Relaxed structures: Sn4Ge9Si3

The amount of In in Sn4Ge9Si3 was varied, by putting it in place of one Sn atom (site 1 of 4) in cells of 48 and 16 atoms. In each cell the atoms and the lattice relaxed.

Sn4Ge9Si3 (P3m1), relaxed in PBEsol (GPAW):
{"group": "P3m1", "cell": {"a": 4.131, "c": 27.126}, "sites": [["Ge", "1a", 0, 0, 0.0575], ["Ge", "1a", 0, 0, 0.2894], ["Ge", "1a", 0, 0, 0.4516], ["Ge", "1a", 0, 0, 0.5419], ["Ge", "1a", 0, 0, 0.7044], ["Ge", "1b", "1/3", "2/3", 0.1741], ["Ge", "1b", "1/3", "2/3", 0.5702], ["Ge", "1c", "2/3", "1/3", 0.3179], ["Ge", "1c", "2/3", "1/3", 0.8373], ["Si", "1a", 0, 0, 0.2008], ["Si", "1b", "1/3", "2/3", 0.0842], ["Si", "1c", "2/3", "1/3", 0.9261], ["Sn", "1a", 0, 0, 0.8008], ["Sn", "1a", 0, 0, 0.9601], ["Sn", "1b", "1/3", "2/3", 0.6681], ["Sn", "1c", "2/3", "1/3", 0.4157]]}

Sn4Ge9Si3 (P3m1), relaxed in LDA (CP2K):
{"group": "P3m1", "cell": {"a": 4.072, "c": 26.727}, "sites": [["Ge", "1a", 0, 0, 0.0571], ["Ge", "1a", 0, 0, 0.2899], ["Ge", "1a", 0, 0, 0.4518], ["Ge", "1a", 0, 0, 0.542], ["Ge", "1a", 0, 0, 0.704], ["Ge", "1b", "1/3", "2/3", 0.1742], ["Ge", "1b", "1/3", "2/3", 0.5702], ["Ge", "1c", "2/3", "1/3", 0.3185], ["Ge", "1c", "2/3", "1/3", 0.8366], ["Si", "1a", 0, 0, 0.2012], ["Si", "1b", "1/3", "2/3", 0.0841], ["Si", "1c", "2/3", "1/3", 0.9256], ["Sn", "1a", 0, 0, 0.8005], ["Sn", "1a", 0, 0, 0.9597], ["Sn", "1b", "1/3", "2/3", 0.6682], ["Sn", "1c", "2/3", "1/3", 0.4164]]}

In substituting for Sn (site 1 of 4) in Sn4Ge9Si3 (P3m1), 8.33% In, relaxed in PBEsol (GPAW):
{"group": "P31m", "cell": {"a": 7.133, "c": 27.261}, "sites": [["Ge", "1a", 0, 0, 0.1622], ["Ge", "1a", 0, 0, 0.6827], ["Ge", "2b", "1/3", "2/3", 0.1621], ["Ge", "2b", "1/3", "2/3", 0.6822], ["Ge", "3c", 0, 0.3281, 0.5475], ["Ge", "3c", 0, 0.3323, 0.7115], ["Ge", "3c", 0, 0.3335, 0.9427], ["Ge", "3c", 0, 0.3339, 0.2949], ["Ge", "3c", 0, 0.3352, 0.458], ["Ge", "3c", 0, 0.6673, 0.8264], ["Ge", "3c", 0, 0.668, 0.429], ["In", "1a", 0, 0, 0.5875], ["Si", "1a", 0, 0, 0.074], ["Si", "2b", "1/3", "2/3", 0.0739], ["Si", "3c", 0, 0.3345, 0.7997], ["Si", "3c", 0, 0.667, 0.9159], ["Sn", "2b", "1/3", "2/3", 0.5845], ["Sn", "3c", 0, "1/3", 0.0395], ["Sn", "3c", 0, 0.3335, 0.1991], ["Sn", "3c", 0, 0.6673, 0.3317]]}

In substituting for Sn (site 1 of 4) in Sn4Ge9Si3 (P3m1), 8.33% In, relaxed in LDA (CP2K):
{"group": "P31m", "cell": {"a": 7.031, "c": 26.868}, "sites": [["Ge", "1a", 0, 0, 0.1628], ["Ge", "1a", 0, 0, 0.6825], ["Ge", "2b", "1/3", "2/3", 0.1627], ["Ge", "2b", "1/3", "2/3", 0.6818], ["Ge", "3c", 0, 0.3297, 0.5473], ["Ge", "3c", 0, 0.3324, 0.7111], ["Ge", "3c", 0, 0.3335, 0.9431], ["Ge", "3c", 0, 0.3339, 0.2951], ["Ge", "3c", 0, 0.3352, 0.458], ["Ge", "3c", 0, 0.6673, 0.8266], ["Ge", "3c", 0, 0.6679, 0.4288], ["In", "1a", 0, 0, 0.5869], ["Si", "1a", 0, 0, 0.0743], ["Si", "2b", "1/3", "2/3", 0.0743], ["Si", "3c", 0, 0.3346, 0.7994], ["Si", "3c", 0, 0.667, 0.9161], ["Sn", "2b", "1/3", "2/3", 0.5839], ["Sn", "3c", 0, 0.3334, 0.04], ["Sn", "3c", 0, 0.3335, 0.1992], ["Sn", "3c", 0, 0.6674, 0.3313]]}

In substituting for Sn (site 1 of 4) in Sn4Ge9Si3 (P3m1), 25% In, spin-polarized, relaxed in PBEsol (GPAW):
16
Lattice="4.0984 0 0 -2.0492 3.5494 0 0 0 27.474" pbc="T T T"
Ge 0 0 1.573
Si 0 2.366 2.303
Ge 0 2.366 4.74
Si 0 0 5.479
Ge 0 0 7.886
Ge 2.049 1.183 8.693
In 2.049 1.183 11.319
Ge 0 0 12.484
Ge 0 0 14.908
Ge 0 2.366 15.712
Sn 0 2.366 18.372
Ge 0 0 19.405
Sn 0 0 22.009
Ge 2.049 1.183 23.053
Si 2.049 1.183 25.448
Sn 0 0 26.409

In substituting for Sn (site 1 of 4) in Sn4Ge9Si3 (P3m1), 25% In, spin-polarized, relaxed in LDA (CP2K):
16
Lattice="4.041 0 0 -2.0205 3.4996 0 0 0 27.1009" pbc="T T T"
Ge 0 0 1.521
Si 0 2.333 2.258
Ge 0 2.333 4.662
Si 0 0 5.404
Ge 0 0 7.776
Ge 2.02 1.167 8.575
In 2.02 1.167 11.174
Ge 0 0 12.348
Ge 0 0 14.732
Ge 0 2.333 15.531
Sn 0 2.333 18.151
Ge 0 0 19.142
Sn 0 0 21.713
Ge 2.02 1.167 22.715
Si 2.02 1.167 25.083
Sn 0 0 26.022
